Cubic Eu2MgMoO6 from first principles

The starting structure is that of Sr2CaWO6 (Pmm2), with Sr replaced by Eu, Ca replaced by Mg, and W replaced by Mo.

VASP relaxed the atoms and the lattice in PBE+U, with PBE PAW potentials (O, Mg, Mo_pv, Eu), a 520 eV cutoff, Gaussian smearing of 0.05 eV, U = 4.38 eV on Mo d, U = 6 eV on Eu f and 4×3×4 k-points along the computed cell's own vectors. The spins are collinear and spin–orbit coupling is left out, so no moment has an orbital part. An atom's moment is the part within a sphere round it, so the atoms' moments needn't add up to the cell's. In a test, a search of spin orders like the one below ended with antiparallel spins for three in four known antiferromagnets, and with parallel ones for seven in eight ferromagnets.

Computing times, on virtual CPUs of a shared Intel Xeon server
Method | k-points | Work | Runs | Total CPU time
PBE+U (VASP) | 4×3×4 | 1 cell of 20 atoms, relaxed | 10 | 33 h
A total includes any relaxation, mostly from another method's geometry, and further runs for band edges, spin states, other properties or references, whose cells and meshes can differ.

A machine-learned potential finds that the relaxed structure, once disturbed, distorts and gains about 66 meV per atom or more. The PBE+U formation energy is against the pure elements, each relaxed by the same method but with no U on Mo. It includes the fitted corrections of Wang et al. (2021) that the Materials Project uses: −0.687 eV for each O and −3.202 eV for each Mo. In a test on known compounds, such values lay typically 0.05 eV per atom from measured enthalpies, and over 0.18 in one case of ten. It doesn't show whether the crystal is stable against other compounds.

Property | Method and value
Net spin moment of the 20-atom cell | PBE+U gives 28.00 μB
Formation energy | PBE+U gives −2.870 eV/atom
Volume | PBE+U gives 12.64 Å³ per atom

In PBE+U the state given has parallel spins, and a gap at the computed k-points. Its spins started with sizes of 1 μB on Mo and 7 μB on Eu. The crystal was first relaxed from a start with parallel spins, and two other patterns of signs were then tried at that geometry. The first state is the one given. The nearest other had antiparallel spins that cancel, and lay 2 meV per atom of Eu above it. So small a difference leaves the true order open. The relaxation kept the symmetry of the atoms and their starting spins. Any distortions of under 0.02 Å were then averaged out. The crystal started in the space group Pmm2 and ended in Fm-3m.

The crystal is cubic, Fm-3m (No. 225), with a = 7.967 Å. These and the sites are of the conventional cell, and the computed one has 20 atoms.

Element | Site | Position | Spin moment in PBE+U (μB)
O | 24e | 0, 0, 0.2419 | −0.02
Mg | 4b | 0, 0, 1/2 | 0.00
Mo | 4a | 0, 0, 0 | 0.08
Eu | 8c | 1/4, 1/4, 1/4 | 6.71